PtPbAsO6 (P312)

The starting structure is a calculated one from the Alexandria database (agm005092687).

Structure relaxed by r2SCAN in our DFT code. Relaxed separately: the hybrid HSE06 (our DFT code), PBEsol (our DFT code) and the machine-learned potential MACE-MPA-0.

Computing times, on virtual CPUs of a shared AMD EPYC server
Method | k-points | One run
r2SCAN (our DFT code) | 7×7×6 | 58 s on 1 CPU
r2SCAN (VASP) | 7×7×6 | not given
PBEsol (our DFT code) | 7×7×6 | 31 s on 1 CPU
r2SCAN+rVV10 (our DFT code) | 7×7×6 | 29 s on 1 CPU
HSE03 (our DFT code) | 7×7×6 | 98 s on 4 CPUs
HSE06 (our DFT code) | 7×7×6 | 75 s on 4 CPUs
MACE-MPA-0 | n/a | under 1 s on 1 CPU
One run is the wall time to compute the 9-atom cell from scratch, at fixed geometry with those k-points, plus any analysis of its bands, orbitals and charges, which differs between methods.

HSE06 tends to make a metal's bands too wide and its moments too large, so a GGA is often nearer to measurement. The density of states is a broadened average over interpolated bands, and can be 20% or more from the value at the Fermi level itself.

The crystal is trigonal (P312). Its primitive cell in extended XYZ format, in Å:
9
Lattice="5.0944 0 0 -2.5472 4.4119 0 0 0 5.0415" pbc="T T T"
O 1.904 0.086 1.467
O 4.068 1.606 1.467
O 1.67 2.72 1.467
O 3.425 2.72 3.574
O 3.19 0.086 3.574
O 1.027 1.606 3.574
As 2.547 1.471 2.521
Pt 0 2.941 2.521
Pb 0 0 0

Property | Method and value
Formation energy (eV/atom) | r2SCAN gives −1.041, HSE06 gives −0.876, PBEsol gives −1.011, MACE-MPA-0 gives −1.137
Volume per atom (Å³) | r2SCAN gives 12.59, HSE06 gives 12.28, PBEsol gives 12.68, MACE-MPA-0 gives 13.87
Bulk modulus (GPa) | HSE06 gives 134, PBEsol gives 99, MACE-MPA-0 gives 73
Density of states at E_F (states/eV per atom) | r2SCAN gives 0.36, HSE06 gives 0.32, PBEsol gives 0.40
Shear modulus (GPa) | HSE06 gives 66, PBEsol gives 54, MACE-MPA-0 gives 42
Debye temperature from elasticity (K) | HSE06 gives 399, PBEsol gives 360, MACE-MPA-0 gives 323

It has no band gap in r2SCAN, and the states at the Fermi level are mainly O p and Pb s. It has none in HSE03 or HSE06 either. Local-orbital BLYP in the program SIESTA disagrees on the density of states at E_F, giving 0.68 states/eV per atom.

At 0 K, r2SCAN finds no imaginary vibration at the zone centre.